Relaxed structures: ScB2

In ScB2, one B atom in 16 was replaced by N or O. All runs used one cell of 24 atoms, in which the atoms and the lattice relaxed.

ScB2 (P6/mmm), relaxed in LDA (VASP):
{"group": "P6/mmm", "cell": {"a": 3.105, "c": 3.459}, "sites": [["B", "2d", "1/3", "2/3", 0.5], ["Sc", "1a", 0, 0, 0]]}

ScB2 (P6/mmm), relaxed in vdW-DF3-opt2 (Quantum ESPRESSO):
{"group": "P6/mmm", "cell": {"a": 3.131, "c": 3.501}, "sites": [["B", "2d", "1/3", "2/3", 0.5], ["Sc", "1a", 0, 0, 0]]}

ScB2 (P6/mmm), relaxed in r2SCAN+D3(BJ)-ATM (our DFT code):
{"group": "P6/mmm", "cell": {"a": 3.134, "c": 3.513}, "sites": [["B", "2d", "1/3", "2/3", 0.5], ["Sc", "1a", 0, 0, 0]]}

ScB2 (P6/mmm), relaxed in HSE12 (our DFT code):
{"group": "P6/mmm", "cell": {"a": 3.135, "c": 3.506}, "sites": [["B", "2d", "1/3", "2/3", 0.5], ["Sc", "1a", 0, 0, 0]]}

N substituting for B in ScB2 (P6/mmm), 1 in 16, relaxed in r2SCAN (our DFT code):
{"group": "P-6m2", "cell": {"a": 6.219, "c": 7.065}, "sites": [["B", "1b", 0, 0, 0.5], ["B", "1e", "2/3", "1/3", 0], ["B", "1f", "2/3", "1/3", 0.5], ["B", "3j", 0.17, 0.3399, 0], ["B", "3j", 0.5022, 0.0044, 0], ["B", "3k", 0.1661, 0.3323, 0.5], ["B", "3k", 0.5011, 0.0022, 0.5], ["N", "1a", 0, 0, 0], ["Sc", "2h", "1/3", "2/3", 0.2542], ["Sc", "6n", 0.3306, 0.1653, 0.2515]]}

N substituting for B in ScB2 (P6/mmm), 1 in 16, relaxed in PBEsol (our DFT code):
{"group": "P-6m2", "cell": {"a": 6.181, "c": 6.988}, "sites": [["B", "1b", 0, 0, 0.5], ["B", "1e", "2/3", "1/3", 0], ["B", "1f", "2/3", "1/3", 0.5], ["B", "3j", 0.1679, 0.3357, 0], ["B", "3j", 0.5021, 0.0042, 0], ["B", "3k", 0.1663, 0.3326, 0.5], ["B", "3k", 0.501, 0.0019, 0.5], ["N", "1a", 0, 0, 0], ["Sc", "2h", "1/3", "2/3", 0.2533], ["Sc", "6n", 0.3309, 0.1655, 0.2515]]}

N substituting for B in ScB2 (P6/mmm), 1 in 16, relaxed in LDA (VASP):
{"group": "P-6m2", "cell": {"a": 6.135, "c": 6.943}, "sites": [["B", "1b", 0, 0, 0.5], ["B", "1e", "2/3", "1/3", 0], ["B", "1f", "2/3", "1/3", 0.5], ["B", "3j", 0.167, 0.334, 0], ["B", "3j", 0.5021, 0.0041, 0], ["B", "3k", 0.1664, 0.3327, 0.5], ["B", "3k", 0.5009, 0.0018, 0.5], ["N", "1a", 0, 0, 0], ["Sc", "2h", "1/3", "2/3", 0.253], ["Sc", "6n", 0.3308, 0.1654, 0.2515]]}

N substituting for B in ScB2 (P6/mmm), 1 in 16, relaxed in vdW-DF3-opt2 (Quantum ESPRESSO):
{"group": "P-6m2", "cell": {"a": 6.194, "c": 7.023}, "sites": [["B", "1b", 0, 0, 0.5], ["B", "1e", "2/3", "1/3", 0], ["B", "1f", "2/3", "1/3", 0.5], ["B", "3j", 0.1691, 0.3381, 0], ["B", "3j", 0.5021, 0.0042, 0], ["B", "3k", 0.1662, 0.3325, 0.5], ["B", "3k", 0.501, 0.002, 0.5], ["N", "1a", 0, 0, 0], ["Sc", "2h", "1/3", "2/3", 0.2538], ["Sc", "6n", 0.3307, 0.1653, 0.2513]]}

N substituting for B in ScB2 (P6/mmm), 1 in 16, relaxed in r2SCAN+D3(BJ)-ATM (our DFT code):
{"group": "P-6m2", "cell": {"a": 6.202, "c": 7.04}, "sites": [["B", "1b", 0, 0, 0.5], ["B", "1e", "2/3", "1/3", 0], ["B", "1f", "2/3", "1/3", 0.5], ["B", "3j", 0.1698, 0.3395, 0], ["B", "3j", 0.5022, 0.0044, 0], ["B", "3k", 0.1661, 0.3323, 0.5], ["B", "3k", 0.5011, 0.0022, 0.5], ["N", "1a", 0, 0, 0], ["Sc", "2h", "1/3", "2/3", 0.2541], ["Sc", "6n", 0.3306, 0.1653, 0.2514]]}

N substituting for B in ScB2 (P6/mmm), 1 in 16, relaxed in HSE06 (our DFT code):
{"group": "P-6m2", "cell": {"a": 6.203, "c": 7.032}, "sites": [["B", "1b", 0, 0, 0.5], ["B", "1e", "2/3", "1/3", 0], ["B", "1f", "2/3", "1/3", 0.5], ["B", "3j", 0.1688, 0.3375, 0], ["B", "3j", 0.5024, 0.0047, 0], ["B", "3k", 0.1662, 0.3324, 0.5], ["B", "3k", 0.5011, 0.0021, 0.5], ["N", "1a", 0, 0, 0], ["Sc", "2h", "1/3", "2/3", 0.2537], ["Sc", "6n", 0.3309, 0.1654, 0.2517]]}

N substituting for B in ScB2 (P6/mmm), 1 in 16, relaxed in HSE12 (our DFT code):
{"group": "P-6m2", "cell": {"a": 6.199, "c": 7.024}, "sites": [["B", "1b", 0, 0, 0.5], ["B", "1e", "2/3", "1/3", 0], ["B", "1f", "2/3", "1/3", 0.5], ["B", "3j", 0.1687, 0.3374, 0], ["B", "3j", 0.5024, 0.0049, 0], ["B", "3k", 0.1662, 0.3323, 0.5], ["B", "3k", 0.5011, 0.0022, 0.5], ["N", "1a", 0, 0, 0], ["Sc", "2h", "1/3", "2/3", 0.2537], ["Sc", "6n", 0.3308, 0.1654, 0.2518]]}

O substituting for B in ScB2 (P6/mmm), 1 in 16, relaxed in r2SCAN (our DFT code):
24
Lattice="6.332 -0.0072 0 -3.1722 5.4801 0 0 0 7.0113" pbc="T T T"
Sc 6.304 0.029 0.043
Sc 1.532 2.737 0.043
Sc 4.734 2.736 0.019
B 4.423 0.696 1.768
B 1.654 0.866 1.768
O 0.373 1.606 1.768
B 3.151 1.819 1.768
B 3.175 3.636 1.768
B 0.013 4.033 1.768
B 1.608 4.541 1.768
B -1.595 4.573 1.768
Sc 6.304 0.029 3.493
Sc 1.532 2.737 3.493
Sc 4.734 2.736 3.517
Sc 3.129 0.014 3.613
B 1.523 0.942 5.273
B 4.739 0.933 5.273
B -0.031 1.839 5.273
B 3.132 1.869 5.273
B -0.033 3.641 5.273
B 3.127 3.664 5.273
B -1.648 4.564 5.273
B 1.57 4.563 5.273
Sc 3.129 0.014 6.934

O substituting for B in ScB2 (P6/mmm), 1 in 16, relaxed in PBEsol (our DFT code):
24
Lattice="6.2878 -0.0021 0 -3.1457 5.4443 0 0 0 6.9296" pbc="T T T"
Sc 6.261 0.032 0.039
Sc 1.526 2.722 0.039
Sc 4.71 2.72 0.022
B 4.413 0.712 1.747
B 1.634 0.867 1.747
O 0.339 1.615 1.747
B 3.129 1.819 1.747
B 3.153 3.619 1.747
B 0.012 3.982 1.747
B -1.588 4.542 1.747
B 1.6 4.515 1.747
Sc 6.261 0.032 3.455
Sc 1.526 2.722 3.455
Sc 4.71 2.72 3.472
Sc 3.108 0.016 3.565
B 1.518 0.934 5.212
B 4.706 0.929 5.212
B -0.028 1.827 5.212
B 3.115 1.856 5.212
B -0.029 3.621 5.212
B 3.111 3.643 5.212
B -1.628 4.535 5.212
B 1.562 4.537 5.212
Sc 3.108 0.016 6.859

O substituting for B in ScB2 (P6/mmm), 1 in 16, relaxed in LDA (VASP):
24
Lattice="6.2386 0.0003 0 -3.1191 5.4029 0 0 0 6.8782" pbc="T T T"
Sc 6.213 0.037 0.04
Sc 1.512 2.701 0.04
Sc 4.68 2.698 0.027
B 4.38 0.709 1.734
B 1.619 0.863 1.734
O 0.324 1.611 1.734
B 3.104 1.808 1.734
B 3.13 3.593 1.734
B 0.013 3.952 1.734
B -1.576 4.507 1.734
B 1.589 4.482 1.734
Sc 6.213 0.037 3.428
Sc 1.512 2.701 3.428
Sc 4.68 2.698 3.441
Sc 3.084 0.017 3.539
B 1.507 0.927 5.173
B 4.67 0.923 5.173
B -0.026 1.813 5.173
B 3.092 1.844 5.173
B -0.026 3.593 5.173
B 3.09 3.616 5.173
B -1.613 4.499 5.173
B 1.553 4.503 5.173
Sc 3.084 0.017 6.807

O substituting for B in ScB2 (P6/mmm), 1 in 16, relaxed in vdW-DF3-opt2 (Quantum ESPRESSO):
24
Lattice="6.2979 -0.0013 0 -3.1501 5.4535 0 0 0 6.968" pbc="T T T"
Sc 6.271 0.033 0.039
Sc 1.528 2.727 0.039
Sc 4.719 2.724 0.024
B 4.417 0.713 1.757
B 1.641 0.867 1.757
O 0.337 1.619 1.757
B 3.133 1.821 1.757
B 3.158 3.626 1.757
B 0.012 3.993 1.757
B 1.6 4.525 1.757
B -1.589 4.551 1.757
Sc 6.271 0.033 3.475
Sc 1.528 2.727 3.475
Sc 4.719 2.724 3.489
Sc 3.113 0.016 3.587
B 1.52 0.936 5.241
B 4.715 0.931 5.241
B -0.027 1.83 5.241
B 3.121 1.861 5.241
B -0.028 3.626 5.241
B 3.118 3.649 5.241
B -1.63 4.541 5.241
B 1.567 4.544 5.241
Sc 3.113 0.016 6.894

O substituting for B in ScB2 (P6/mmm), 1 in 16, relaxed in r2SCAN+D3(BJ)-ATM (our DFT code):
24
Lattice="6.3129 -0.0056 0 -3.1613 5.4643 0 0 0 6.985" pbc="T T T"
Sc 6.285 0.03 0.042
Sc 1.528 2.73 0.042
Sc 4.724 2.728 0.022
B 4.412 0.697 1.761
B 1.647 0.865 1.761
O 0.363 1.607 1.761
B 3.141 1.816 1.761
B 3.166 3.627 1.761
B 0.014 4.019 1.761
B 1.605 4.529 1.761
B -1.591 4.56 1.761
Sc 6.285 0.03 3.48
Sc 1.528 2.73 3.48
Sc 4.724 2.728 3.5
Sc 3.12 0.015 3.598
B 1.52 0.939 5.254
B 4.725 0.931 5.254
B -0.03 1.834 5.254
B 3.124 1.865 5.254
B -0.032 3.631 5.254
B 3.12 3.654 5.254
B -1.641 4.551 5.254
B 1.567 4.551 5.254
Sc 3.12 0.015 6.909

O substituting for B in ScB2 (P6/mmm), 1 in 16, relaxed in HSE06 (our DFT code):
24
Lattice="6.32 -0.0079 0 -3.1668 5.4693 0 0 0 6.9774" pbc="T T T"
Sc 6.293 0.029 0.043
Sc 1.528 2.731 0.043
Sc 4.726 2.729 0.02
B 4.411 0.685 1.759
B 1.645 0.867 1.759
O 0.366 1.606 1.759
B 3.143 1.814 1.759
B 3.172 3.627 1.759
B 0.019 4.032 1.759
B 1.615 4.526 1.759
B -1.593 4.566 1.759
Sc 6.293 0.029 3.475
Sc 1.528 2.731 3.475
Sc 4.726 2.729 3.498
Sc 3.123 0.014 3.594
B 1.519 0.94 5.248
B 4.731 0.931 5.248
B -0.032 1.835 5.248
B 3.126 1.867 5.248
B -0.034 3.632 5.248
B 3.12 3.657 5.248
B -1.647 4.554 5.248
B 1.567 4.553 5.248
Sc 3.123 0.014 6.901

O substituting for B in ScB2 (P6/mmm), 1 in 16, relaxed in HSE12 (our DFT code):
24
Lattice="6.3163 -0.0086 0 -3.1656 5.4658 0 0 0 6.9676" pbc="T T T"
Sc 6.29 0.029 0.045
Sc 1.526 2.728 0.045
Sc 4.724 2.726 0.021
B 4.405 0.679 1.757
B 1.643 0.867 1.757
O 0.366 1.604 1.757
B 3.14 1.812 1.757
B 3.171 3.623 1.757
B 0.021 4.035 1.757
B 1.617 4.52 1.757
B -1.592 4.564 1.757
Sc 6.29 0.029 3.468
Sc 1.526 2.728 3.468
Sc 4.724 2.726 3.492
Sc 3.12 0.014 3.59
B 1.516 0.94 5.24
B 4.728 0.931 5.24
B -0.032 1.834 5.24
B 3.124 1.867 5.24
B -0.035 3.629 5.24
B 3.118 3.654 5.24
B 1.566 4.55 5.24
B -1.648 4.551 5.24
Sc 3.12 0.014 6.891
